Triclinic Ag2Hg2P2Se3S5 from first principles

This crystal was derived from AgHgPS4 (Pc) by replacing 37.5% of the S by Se in an ordered pattern.

How was it computed?
Our DFT code relaxed the cell in r2SCAN, with our DFT code's soft PAW datasets, plane waves to 500 eV, Gaussian smearing of 0.02 eV. That geometry also served for the hybrid HSE06 (VASP). A copy was also relaxed with PBEsol (our DFT code).

Computing times, on virtual CPUs of a shared AMD EPYC server
Method | k-points | One run
r2SCAN (our DFT code) | 5×4×3 | 2.7 min on 1 CPU
PBEsol (our DFT code) | 5×4×3 | 93 s on 1 CPU
r2SCAN+SOC (our DFT code) | 5×4×3 | 3 min on 4 CPUs
rMS-RPBEl (VASP) | 5×4×3 | not given
HSE06 (VASP) | 3×2×2 | not given
One run is the wall time to compute the 14-atom cell from scratch, at fixed geometry with those k-points, plus any analysis of its bands, orbitals and charges, which differs between methods.

Spin-orbit coupling is left out of the properties listed below, though the crystal holds Hg. The formation energy's elemental references include orthorhombic P and the S8 molecule.

Where are the atoms?
The crystal is triclinic (P1). Its primitive cell in POSCAR format:
Ag2Hg2P2Se3S5
1.0
6.4524 0.0181 -0.083
0.0186 6.5795 0.0111
-6.4307 -0.0049 7.8408
P S Se Ag Hg
2 5 3 2 2
Direct
0.5191 0.1825 0.5108
0.5155 0.8112 0.0108
0.8715 0.3076 0.7223
0.8732 0.6942 0.2242
0.5819 0.8855 0.479
0.2278 0.2083 0.5369
0.2238 0.7844 0.0358
0.5646 0.1311 0.9643
0.3779 0.3674 0.2811
0.3747 0.6292 0.7791
0.0114 0.1352 0.0011
0.998 0.8652 0.498
0.7581 0.3124 0.2551
0.7501 0.686 0.751

What is known of its stability?
At 0 K, r2SCAN finds no imaginary vibration at the zone centre.

What does the calculation predict?
Property | r2SCAN | HSE06 | PBEsol
Band gap (eV) | 1.55 | 2.19 | 1.12
Formation energy (eV/atom) | −0.256 | n/a | −0.197
Volume per atom (Å³) | 23.53 | n/a | 22.33
Mean static permittivity | 13.4 | n/a | n/a
Bulk modulus (GPa) | n/a | n/a | 36

In r2SCAN the gap is indirect; the valence edge is mainly Se p and S p.